Relaxed structures: Hg2PdCu3

In Hg2PdCu3, every Pd atom was replaced by Ti, Zn, Ag or Pt. Each began in the structure of Hg2PdCu3, and the atoms and the lattice relaxed within its symmetry.

Hg2PdCu3 (P-3m1), relaxed in r2SCAN+SOC:
{"group": "P-3m1", "cell": {"a": 4.375, "c": 5.415}, "sites": [["Cu", "1a", 0, 0, 0], ["Cu", "2d", "1/3", "2/3", 0.6799], ["Hg", "2d", "1/3", "2/3", 0.192], ["Pd", "1b", 0, 0, 0.5]]}

Hg2PdCu3 (P-3m1), relaxed in HSEsol+SOC:
{"group": "P-3m1", "cell": {"a": 4.341, "c": 5.38}, "sites": [["Cu", "1a", 0, 0, 0], ["Cu", "2d", "1/3", "2/3", 0.6751], ["Hg", "2d", "1/3", "2/3", 0.1879], ["Pd", "1b", 0, 0, 0.5]]}

Hg2PdCu3 (P-3m1), relaxed in HSE06:
{"group": "P-3m1", "cell": {"a": 4.407, "c": 5.471}, "sites": [["Cu", "1a", 0, 0, 0], ["Cu", "2d", "1/3", "2/3", 0.6737], ["Hg", "2d", "1/3", "2/3", 0.1878], ["Pd", "1b", 0, 0, 0.5]]}

TiHg2Cu3 (P-3m1), unstable to distortion according to a learned potential, relaxed in PBEsol:
{"group": "P-3m1", "cell": {"a": 4.374, "c": 5.417}, "sites": [["Cu", "1a", 0, 0, 0], ["Cu", "2d", "1/3", "2/3", 0.6761], ["Hg", "2d", "1/3", "2/3", 0.187], ["Ti", "1b", 0, 0, 0.5]]}

TiHg2Cu3 (P-3m1), unstable to distortion according to a learned potential, relaxed in r2SCAN+SOC:
{"group": "P-3m1", "cell": {"a": 4.395, "c": 5.45}, "sites": [["Cu", "1a", 0, 0, 0], ["Cu", "2d", "1/3", "2/3", 0.6824], ["Hg", "2d", "1/3", "2/3", 0.1927], ["Ti", "1b", 0, 0, 0.5]]}

TiHg2Cu3 (P-3m1), unstable to distortion according to a learned potential, relaxed in HSE06:
{"group": "P-3m1", "cell": {"a": 4.442, "c": 5.431}, "sites": [["Cu", "1a", 0, 0, 0], ["Cu", "2d", "1/3", "2/3", 0.6695], ["Hg", "2d", "1/3", "2/3", 0.1801], ["Ti", "1b", 0, 0, 0.5]]}

ZnHg2Cu3 (P-3m1), unstable to distortion according to a learned potential, relaxed in PBEsol:
{"group": "P-3m1", "cell": {"a": 4.336, "c": 5.415}, "sites": [["Cu", "1a", 0, 0, 0], ["Cu", "2d", "1/3", "2/3", 0.6516], ["Hg", "2d", "1/3", "2/3", 0.17], ["Zn", "1b", 0, 0, 0.5]]}

ZnHg2Cu3 (P-3m1), unstable to distortion according to a learned potential, relaxed in r2SCAN+SOC:
{"group": "P-3m1", "cell": {"a": 4.357, "c": 5.437}, "sites": [["Cu", "1a", 0, 0, 0], ["Cu", "2d", "1/3", "2/3", 0.6541], ["Hg", "2d", "1/3", "2/3", 0.1728], ["Zn", "1b", 0, 0, 0.5]]}

ZnHg2Cu3 (P-3m1), unstable to distortion according to a learned potential, relaxed in HSE06:
{"group": "P-3m1", "cell": {"a": 4.426, "c": 5.445}, "sites": [["Cu", "1a", 0, 0, 0], ["Cu", "2d", "1/3", "2/3", 0.6583], ["Hg", "2d", "1/3", "2/3", 0.173], ["Zn", "1b", 0, 0, 0.5]]}

AgHg2Cu3 (P-3m1), relaxed in PBEsol:
{"group": "P-3m1", "cell": {"a": 4.412, "c": 5.378}, "sites": [["Ag", "1b", 0, 0, 0.5], ["Cu", "1a", 0, 0, 0], ["Cu", "2d", "1/3", "2/3", 0.6774], ["Hg", "2d", "1/3", "2/3", 0.1834]]}

AgHg2Cu3 (P-3m1), relaxed in r2SCAN+SOC:
{"group": "P-3m1", "cell": {"a": 4.44, "c": 5.415}, "sites": [["Ag", "1b", 0, 0, 0.5], ["Cu", "1a", 0, 0, 0], ["Cu", "2d", "1/3", "2/3", 0.6825], ["Hg", "2d", "1/3", "2/3", 0.1874]]}

AgHg2Cu3 (P-3m1), relaxed in HSE06:
{"group": "P-3m1", "cell": {"a": 4.5, "c": 5.457}, "sites": [["Ag", "1b", 0, 0, 0.5], ["Cu", "1a", 0, 0, 0], ["Cu", "2d", "1/3", "2/3", 0.6778], ["Hg", "2d", "1/3", "2/3", 0.1821]]}

Hg2PtCu3 (P-3m1), relaxed in PBEsol:
{"group": "P-3m1", "cell": {"a": 4.358, "c": 5.374}, "sites": [["Cu", "1a", 0, 0, 0], ["Cu", "2d", "1/3", "2/3", 0.6721], ["Hg", "2d", "1/3", "2/3", 0.1845], ["Pt", "1b", 0, 0, 0.5]]}

Hg2PtCu3 (P-3m1), relaxed in r2SCAN+SOC:
{"group": "P-3m1", "cell": {"a": 4.379, "c": 5.407}, "sites": [["Cu", "1a", 0, 0, 0], ["Cu", "2d", "1/3", "2/3", 0.6749], ["Hg", "2d", "1/3", "2/3", 0.1879], ["Pt", "1b", 0, 0, 0.5]]}

Hg2PtCu3 (P-3m1), relaxed in HSEsol+SOC:
{"group": "P-3m1", "cell": {"a": 4.347, "c": 5.367}, "sites": [["Cu", "1a", 0, 0, 0], ["Cu", "2d", "1/3", "2/3", 0.6754], ["Hg", "2d", "1/3", "2/3", 0.1881], ["Pt", "1b", 0, 0, 0.5]]}

Hg2PtCu3 (P-3m1), relaxed in HSE06:
{"group": "P-3m1", "cell": {"a": 4.409, "c": 5.448}, "sites": [["Cu", "1a", 0, 0, 0], ["Cu", "2d", "1/3", "2/3", 0.6733], ["Hg", "2d", "1/3", "2/3", 0.1874], ["Pt", "1b", 0, 0, 0.5]]}
